Relaxed structures: ZrNiBi

In ZrNiBi, a fraction x of the Ni atoms was replaced by Co. Every composition used one cell of 12 atoms with 4 of these sites, and the atoms and the lattice relaxed.

ZrNiBi (F-43m), relaxed in r2SCAN (our DFT code):
{"group": "F-43m", "cell": {"a": 6.242}, "sites": [["Bi", "4b", 0, 0, 0.5], ["Ni", "4d", 0.25, 0.25, 0.75], ["Zr", "4a", 0, 0, 0]]}

ZrNiBi (F-43m), relaxed in PBEsol (our DFT code):
{"group": "F-43m", "cell": {"a": 6.196}, "sites": [["Bi", "4b", 0, 0, 0.5], ["Ni", "4d", 0.25, 0.25, 0.75], ["Zr", "4a", 0, 0, 0]]}

ZrNiBi (F-43m), relaxed in vdW-DF3-opt2 (Quantum ESPRESSO):
{"group": "F-43m", "cell": {"a": 6.231}, "sites": [["Bi", "4b", 0, 0, 0.5], ["Ni", "4d", 0.25, 0.25, 0.75], ["Zr", "4a", 0, 0, 0]]}

ZrNiBi (F-43m), relaxed in LDA (VASP):
{"group": "F-43m", "cell": {"a": 6.154}, "sites": [["Bi", "4b", 0, 0, 0.5], ["Ni", "4d", 0.25, 0.25, 0.75], ["Zr", "4a", 0, 0, 0]]}

ZrNiBi (F-43m), relaxed in r2SCAN+rVV10 (our DFT code):
{"group": "F-43m", "cell": {"a": 6.218}, "sites": [["Bi", "4b", 0, 0, 0.5], ["Ni", "4d", 0.25, 0.25, 0.75], ["Zr", "4a", 0, 0, 0]]}

ZrNiBi (F-43m), relaxed in HISS (our DFT code):
{"group": "F-43m", "cell": {"a": 6.191}, "sites": [["Bi", "4b", 0, 0, 0.5], ["Ni", "4d", 0.25, 0.25, 0.75], ["Zr", "4a", 0, 0, 0]]}

ZrNiBi (F-43m), relaxed in HSE06 (our DFT code):
{"group": "F-43m", "cell": {"a": 6.21}, "sites": [["Bi", "4b", 0, 0, 0.5], ["Ni", "4d", 0.25, 0.25, 0.75], ["Zr", "4a", 0, 0, 0]]}

Zr4CoNi3Bi4 (P-43m), relaxed in PBEsol (our DFT code):
{"group": "P-43m", "cell": {"a": 6.181}, "sites": [["Bi", "4e", 0.2467, 0.2467, 0.2467], ["Co", "1b", 0.5, 0.5, 0.5], ["Ni", "3d", 0, 0, 0.5], ["Zr", "4e", 0.2562, 0.2562, 0.7438]]}

Zr4CoNi3Bi4 (P-43m), relaxed in vdW-DF3-opt2 (Quantum ESPRESSO):
{"group": "P-43m", "cell": {"a": 6.213}, "sites": [["Bi", "4e", 0.2465, 0.2465, 0.2465], ["Co", "1b", 0.5, 0.5, 0.5], ["Ni", "3d", 0, 0, 0.5], ["Zr", "4e", 0.2565, 0.2565, 0.7435]]}

Zr4CoNi3Bi4 (P-43m), relaxed in HSE06 (our DFT code):
{"group": "P-43m", "cell": {"a": 6.195}, "sites": [["Bi", "4e", 0.2457, 0.2457, 0.2457], ["Co", "1b", 0.5, 0.5, 0.5], ["Ni", "3d", 0, 0, 0.5], ["Zr", "4e", 0.2579, 0.2579, 0.7421]]}

Zr2CoNiBi2 (P-4m2), relaxed in PBEsol (our DFT code):
{"group": "P-4m2", "cell": {"a": 4.358, "c": 6.167}, "sites": [["Bi", "2g", 0, 0.5, 0.7524], ["Co", "1d", 0, 0, 0.5], ["Ni", "1b", 0.5, 0.5, 0], ["Zr", "2g", 0, 0.5, 0.2575]]}

Zr2CoNiBi2 (P-4m2), relaxed in vdW-DF3-opt2 (Quantum ESPRESSO):
{"group": "P-4m2", "cell": {"a": 4.38, "c": 6.198}, "sites": [["Bi", "2g", 0, 0.5, 0.7526], ["Co", "1d", 0, 0, 0.5], ["Ni", "1b", 0.5, 0.5, 0], ["Zr", "2g", 0, 0.5, 0.2579]]}

Zr2CoNiBi2 (P-4m2), relaxed in LDA (VASP):
{"group": "P-4m2", "cell": {"a": 4.331, "c": 6.129}, "sites": [["Bi", "2g", 0, 0.5, 0.7523], ["Co", "1d", 0, 0, 0.5], ["Ni", "1b", 0.5, 0.5, 0], ["Zr", "2g", 0, 0.5, 0.2573]]}

Zr2CoNiBi2 (P-4m2), relaxed in r2SCAN+rVV10 (our DFT code):
{"group": "P-4m2", "cell": {"a": 4.375, "c": 6.19}, "sites": [["Bi", "2g", 0, 0.5, 0.7525], ["Co", "1d", 0, 0, 0.5], ["Ni", "1b", 0.5, 0.5, 0], ["Zr", "2g", 0, 0.5, 0.2575]]}

Zr2CoNiBi2 (P-4m2), relaxed in HISS (our DFT code):
{"group": "P-4m2", "cell": {"a": 4.351, "c": 6.161}, "sites": [["Bi", "2g", 0, 0.5, 0.7509], ["Co", "1d", 0, 0, 0.5], ["Ni", "1b", 0.5, 0.5, 0], ["Zr", "2g", 0, 0.5, 0.2575]]}

Zr2CoNiBi2 (P-4m2), relaxed in HSE06 (our DFT code):
{"group": "P-4m2", "cell": {"a": 4.366, "c": 6.181}, "sites": [["Bi", "2g", 0, 0.5, 0.7518], ["Co", "1d", 0, 0, 0.5], ["Ni", "1b", 0.5, 0.5, 0], ["Zr", "2g", 0, 0.5, 0.2581]]}

Zr4Co3NiBi4 (P-43m), relaxed in PBEsol (our DFT code):
{"group": "P-43m", "cell": {"a": 6.152}, "sites": [["Bi", "4e", 0.2497, 0.2497, 0.7503], ["Co", "3c", 0, 0.5, 0.5], ["Ni", "1a", 0, 0, 0], ["Zr", "4e", 0.2525, 0.2525, 0.2525]]}

Zr4Co3NiBi4 (P-43m), relaxed in vdW-DF3-opt2 (Quantum ESPRESSO):
{"group": "P-43m", "cell": {"a": 6.181}, "sites": [["Bi", "4e", 0.2496, 0.2496, 0.7504], ["Co", "3c", 0, 0.5, 0.5], ["Ni", "1a", 0, 0, 0], ["Zr", "4e", 0.2526, 0.2526, 0.2526]]}

Zr4Co3NiBi4 (P-43m), relaxed in HSE06 (our DFT code):
{"group": "P-43m", "cell": {"a": 6.16}, "sites": [["Bi", "4e", 0.2495, 0.2495, 0.7505], ["Co", "3c", 0, 0.5, 0.5], ["Ni", "1a", 0, 0, 0], ["Zr", "4e", 0.2527, 0.2527, 0.2527]]}

ZrCoBi (F-43m), relaxed in r2SCAN (our DFT code):
{"group": "F-43m", "cell": {"a": 6.184}, "sites": [["Bi", "4b", 0, 0, 0.5], ["Co", "4d", 0.25, 0.25, 0.75], ["Zr", "4a", 0, 0, 0]]}

ZrCoBi (F-43m), relaxed in vdW-DF3-opt2 (Quantum ESPRESSO):
{"group": "F-43m", "cell": {"a": 6.168}, "sites": [["Bi", "4b", 0, 0, 0.5], ["Co", "4d", 0.25, 0.25, 0.75], ["Zr", "4a", 0, 0, 0]]}

ZrCoBi (F-43m), relaxed in LDA (VASP):
{"group": "F-43m", "cell": {"a": 6.103}, "sites": [["Bi", "4b", 0, 0, 0.5], ["Co", "4d", 0.25, 0.25, 0.75], ["Zr", "4a", 0, 0, 0]]}

ZrCoBi (F-43m), relaxed in r2SCAN+rVV10 (our DFT code):
{"group": "F-43m", "cell": {"a": 6.162}, "sites": [["Bi", "4b", 0, 0, 0.5], ["Co", "4d", 0.25, 0.25, 0.75], ["Zr", "4a", 0, 0, 0]]}

ZrCoBi (F-43m), relaxed in HISS (our DFT code):
{"group": "F-43m", "cell": {"a": 6.12}, "sites": [["Bi", "4b", 0, 0, 0.5], ["Co", "4d", 0.25, 0.25, 0.75], ["Zr", "4a", 0, 0, 0]]}

ZrCoBi (F-43m), relaxed in HSE06 (our DFT code):
{"group": "F-43m", "cell": {"a": 6.144}, "sites": [["Bi", "4b", 0, 0, 0.5], ["Co", "4d", 0.25, 0.25, 0.75], ["Zr", "4a", 0, 0, 0]]}
